Relaxed structures: Mo2C

A uniaxial stress strained Mo2C along [100]. Positive strain is tensile. The atoms and the rest of the lattice relaxed, so that the only stress is the imposed one.

Mo2C (Pbcn), -3% uniaxial strain along [100], relaxed in PBE (GPAW):
{"group": "Pbcn", "cell": {"a": 4.605, "b": 6.113, "c": 5.269}, "sites": [["C", "4c", 0, 0.3772, 0.75], ["Mo", "8d", 0.2452, 0.1218, 0.5795]]}

Mo2C (Pbcn), -1.5% uniaxial strain along [100], relaxed in PBE (GPAW):
{"group": "Pbcn", "cell": {"a": 4.676, "b": 6.082, "c": 5.241}, "sites": [["C", "4c", 0, 0.377, 0.75], ["Mo", "8d", 0.2458, 0.1222, 0.5797]]}

Mo2C (Pbcn), +1.5% uniaxial strain along [100], relaxed in PBE (GPAW):
{"group": "Pbcn", "cell": {"a": 4.819, "b": 6.021, "c": 5.189}, "sites": [["C", "4c", 0, 0.3762, 0.75], ["Mo", "8d", 0.2469, 0.1227, 0.5802]]}

Mo2C (Pbcn), +3% uniaxial strain along [100], relaxed in PBE (GPAW):
{"group": "Pbcn", "cell": {"a": 4.89, "b": 5.994, "c": 5.163}, "sites": [["C", "4c", 0, 0.3755, 0.75], ["Mo", "8d", 0.2475, 0.1228, 0.5808]]}

Mo2C (Pbcn), +3% uniaxial strain along [100], other dimensions held, relaxed in PBE (GPAW):
{"group": "Pbcn", "cell": {"a": 4.89, "b": 6.051, "c": 5.215}, "sites": [["C", "4c", 0, 0.3754, 0.75], ["Mo", "8d", 0.249, 0.1234, 0.5806]]}
